Relaxed structures: V5MoFe2

In V5MoFe2, one Mo atom in 4 was replaced by Cr or W. All runs used one cell of 32 atoms, in which the atoms and the lattice relaxed.

V5MoFe2 (I4/mmm), relaxed in PBEsol:
{"group": "I4/mmm", "cell": {"a": 5.826, "c": 5.816}, "sites": [["Fe", "4c", 0, 0.5, 0], ["Mo", "2b", 0, 0, 0.5], ["V", "2a", 0, 0, 0], ["V", "8f", 0.25, 0.25, 0.25]]}

V5MoFe2 (I4/mmm), relaxed in r2SCAN+rVV10:
{"group": "I4/mmm", "cell": {"a": 5.85, "c": 5.833}, "sites": [["Fe", "4c", 0, 0.5, 0], ["Mo", "2b", 0, 0, 0.5], ["V", "2a", 0, 0, 0], ["V", "8f", 0.25, 0.25, 0.25]]}

V5MoFe2 (I4/mmm), relaxed in HISS:
{"group": "I4/mmm", "cell": {"a": 5.836, "c": 5.803}, "sites": [["Fe", "4c", 0, 0.5, 0], ["Mo", "2b", 0, 0, 0.5], ["V", "2a", 0, 0, 0], ["V", "8f", 0.25, 0.25, 0.25]]}

V5MoFe2 (I4/mmm), relaxed in HSE06:
{"group": "I4/mmm", "cell": {"a": 5.846, "c": 5.812}, "sites": [["Fe", "4c", 0, 0.5, 0], ["Mo", "2b", 0, 0, 0.5], ["V", "2a", 0, 0, 0], ["V", "8f", 0.25, 0.25, 0.25]]}

Cr substituting for Mo in V5MoFe2 (I4/mmm), 1 in 4, relaxed in r2SCAN:
{"group": "I4/mmm", "cell": {"a": 8.261, "c": 11.647}, "sites": [["Cr", "2a", 0, 0, 0], ["Fe", "8f", 0.25, 0.25, 0.25], ["Fe", "8h", 0.2478, 0.2478, 0], ["Mo", "2b", 0, 0, 0.5], ["Mo", "4d", 0, 0.5, 0.25], ["V", "4c", 0, 0.5, 0], ["V", "4e", 0, 0, 0.2483], ["V", "16n", 0, 0.2467, 0.1231], ["V", "16n", 0, 0.2505, 0.3745]]}

Cr substituting for Mo in V5MoFe2 (I4/mmm), 1 in 4, relaxed in PBEsol:
{"group": "I4/mmm", "cell": {"a": 8.208, "c": 11.582}, "sites": [["Cr", "2a", 0, 0, 0], ["Fe", "8f", 0.25, 0.25, 0.25], ["Fe", "8h", 0.2478, 0.2478, 0], ["Mo", "2b", 0, 0, 0.5], ["Mo", "4d", 0, 0.5, 0.25], ["V", "4c", 0, 0.5, 0], ["V", "4e", 0, 0, 0.2482], ["V", "16n", 0, 0.2468, 0.1231], ["V", "16n", 0, 0.2505, 0.3745]]}

Cr substituting for Mo in V5MoFe2 (I4/mmm), 1 in 4, relaxed in r2SCAN+rVV10:
{"group": "I4/mmm", "cell": {"a": 8.242, "c": 11.616}, "sites": [["Cr", "2a", 0, 0, 0], ["Fe", "8f", 0.25, 0.25, 0.25], ["Fe", "8h", 0.2478, 0.2478, 0], ["Mo", "2b", 0, 0, 0.5], ["Mo", "4d", 0, 0.5, 0.25], ["V", "4c", 0, 0.5, 0], ["V", "4e", 0, 0, 0.2483], ["V", "16n", 0, 0.2467, 0.1231], ["V", "16n", 0, 0.2505, 0.3745]]}

Cr substituting for Mo in V5MoFe2 (I4/mmm), 1 in 4, relaxed in HISS:
{"group": "I4/mmm", "cell": {"a": 8.216, "c": 11.557}, "sites": [["Cr", "2a", 0, 0, 0], ["Fe", "8f", 0.25, 0.25, 0.25], ["Fe", "8h", 0.248, 0.248, 0], ["Mo", "2b", 0, 0, 0.5], ["Mo", "4d", 0, 0.5, 0.25], ["V", "4c", 0, 0.5, 0], ["V", "4e", 0, 0, 0.2487], ["V", "16n", 0, 0.2456, 0.1231], ["V", "16n", 0, 0.251, 0.3745]]}

Cr substituting for Mo in V5MoFe2 (I4/mmm), 1 in 4, relaxed in HSE06:
{"group": "I4/mmm", "cell": {"a": 8.233, "c": 11.576}, "sites": [["Cr", "2a", 0, 0, 0], ["Fe", "8f", 0.25, 0.25, 0.25], ["Fe", "8h", 0.2479, 0.2479, 0], ["Mo", "2b", 0, 0, 0.5], ["Mo", "4d", 0, 0.5, 0.25], ["V", "4c", 0, 0.5, 0], ["V", "4e", 0, 0, 0.2486], ["V", "16n", 0, 0.246, 0.1231], ["V", "16n", 0, 0.2508, 0.3745]]}

W substituting for Mo in V5MoFe2 (I4/mmm), 1 in 4, relaxed in r2SCAN:
{"group": "I4/mmm", "cell": {"a": 8.298, "c": 11.701}, "sites": [["Fe", "8f", 0.25, 0.25, 0.25], ["Fe", "8h", 0.2497, 0.2497, 0], ["Mo", "2b", 0, 0, 0.5], ["Mo", "4d", 0, 0.5, 0.25], ["V", "4c", 0, 0.5, 0], ["V", "4e", 0, 0, 0.2495], ["V", "16n", 0, 0.2498, 0.3751], ["V", "16n", 0, 0.2509, 0.1255], ["W", "2a", 0, 0, 0]]}

W substituting for Mo in V5MoFe2 (I4/mmm), 1 in 4, relaxed in PBEsol:
{"group": "I4/mmm", "cell": {"a": 8.244, "c": 11.64}, "sites": [["Fe", "8f", 0.25, 0.25, 0.25], ["Fe", "8h", 0.2497, 0.2497, 0], ["Mo", "2b", 0, 0, 0.5], ["Mo", "4d", 0, 0.5, 0.25], ["V", "4c", 0, 0.5, 0], ["V", "4e", 0, 0, 0.2497], ["V", "16n", 0, 0.2498, 0.3751], ["V", "16n", 0, 0.2509, 0.1255], ["W", "2a", 0, 0, 0]]}

W substituting for Mo in V5MoFe2 (I4/mmm), 1 in 4, relaxed in r2SCAN+rVV10:
{"group": "I4/mmm", "cell": {"a": 8.278, "c": 11.672}, "sites": [["Fe", "8f", 0.25, 0.25, 0.25], ["Fe", "8h", 0.2497, 0.2497, 0], ["Mo", "2b", 0, 0, 0.5], ["Mo", "4d", 0, 0.5, 0.25], ["V", "4c", 0, 0.5, 0], ["V", "4e", 0, 0, 0.2495], ["V", "16n", 0, 0.2498, 0.3751], ["V", "16n", 0, 0.2509, 0.1255], ["W", "2a", 0, 0, 0]]}

W substituting for Mo in V5MoFe2 (I4/mmm), 1 in 4, relaxed in HISS:
{"group": "I4/mmm", "cell": {"a": 8.26, "c": 11.617}, "sites": [["Fe", "8f", 0.25, 0.25, 0.25], ["Fe", "8h", 0.2498, 0.2498, 0], ["Mo", "2b", 0, 0, 0.5], ["Mo", "4d", 0, 0.5, 0.25], ["V", "4c", 0, 0.5, 0], ["V", "4e", 0, 0, 0.2494], ["V", "16n", 0, 0.2497, 0.3752], ["V", "16n", 0, 0.251, 0.1256], ["W", "2a", 0, 0, 0]]}

W substituting for Mo in V5MoFe2 (I4/mmm), 1 in 4, relaxed in HSE06:
{"group": "I4/mmm", "cell": {"a": 8.274, "c": 11.633}, "sites": [["Fe", "8f", 0.25, 0.25, 0.25], ["Fe", "8h", 0.2499, 0.2499, 0], ["Mo", "2b", 0, 0, 0.5], ["Mo", "4d", 0, 0.5, 0.25], ["V", "4c", 0, 0.5, 0], ["V", "4e", 0, 0, 0.2495], ["V", "16n", 0, 0.2498, 0.3752], ["V", "16n", 0, 0.251, 0.1256], ["W", "2a", 0, 0, 0]]}
